NiPt2I9 (P321)

NiPt2I9 was modelled from PdF3 (P321) by replacing Pd by Pt, then replacing F by I, then replacing 33.3% of the Pt by Ni in an ordered pattern.

The geometry is from PBEsol (VASP, 450 eV cutoff) under symmetry constraints. Single-point runs followed with r2SCAN (GPAW). Values from the machine-learned potential MACE-MPA-0 follow a separate relaxation.

Computing times, on virtual CPUs of a shared Intel Xeon server
Method | k-points | One run
PBEsol (VASP) | 5×5×3 | not given
r2SCAN (GPAW) | 5×5×3 | 5.5 min on 8 CPUs
OFR2 (VASP) | 5×5×3 | not given
MACE-MPA-0 | n/a | under 1 s on 1 CPU
PBEsol+DMFT (w2dynamics) | 6×6×4 | not given
One run is the wall time to compute the 12-atom cell from scratch, at fixed geometry with those k-points, plus any analysis of its bands, orbitals and charges, which differs between methods. DMFT's k-points and times are for primitive cells, which can have fewer atoms, and one run covers its bands and all the iterations of its loop.

A machine-learned potential finds that this structure, once disturbed, distorts and gains at least 65 meV per atom. PBEsol often misses the gap of magnetic compounds like this one. The formation energy's elemental references include the I2 molecule. The density of states is a broadened average over interpolated bands, and can be 20% or more from the value at the Fermi level itself. The spins were started parallel, and another order may lie lower.

The crystal is trigonal (P321). Its primitive cell in fractional coordinates:
a, b, c = 6.692, 6.692, 9.692 Å; α, β, γ = 90°, 90°, 120°
I 0.6705 0 0.5
I 0 0.6705 0.5
I 0.3295 0.3295 0.5
I 0.0279 0.3307 0.1759
I 0.6693 0.6973 0.1759
I 0.3027 0.9721 0.1759
I 0.3307 0.0279 0.8241
I 0.6973 0.6693 0.8241
I 0.9721 0.3027 0.8241
Ni 0 0 0
Pt 0.3333 0.6667 0.3426
Pt 0.6667 0.3333 0.6574

Method | Formation energy (eV/atom) | Spin moment per atom (μB) | Volume per atom (Å³) | Density of states within 0.4 eV of E_F (states/eV per atom)
PBEsol | −0.236 | 0.08 | 31.33 | 0.79
MACE-MPA-0 | −0.192 | n/a | 33.68 | n/a
r2SCAN | n/a | 0.09 | n/a | 0.52

It has no band gap in PBEsol, and the states at the Fermi level are mainly I p and Ni d. Local-orbital PBEsol in the program SIESTA disagrees on the formation energy, giving −0.415 eV/atom. The hybrid HSE06 in the program VASP has no result, as it failed a test of convergence. Dynamical mean-field theory (PBEsol+DMFT in w2dynamics; U = 8.9 eV and J = 0.93 eV on Ni d; a static U of 3 eV on I p) describes the paramagnet at 600 K. Such results depend on U and J, and a gap is typically 0.6 eV off. The paramagnet is an insulator, whose states are 9% Ni d just below the gap and 10% just above. It has a gap of about 0.3 eV and unscreened d moments of up to 0.9 μB.

At 0 K, MACE-MPA-0 finds a vibration that is very soft or unstable.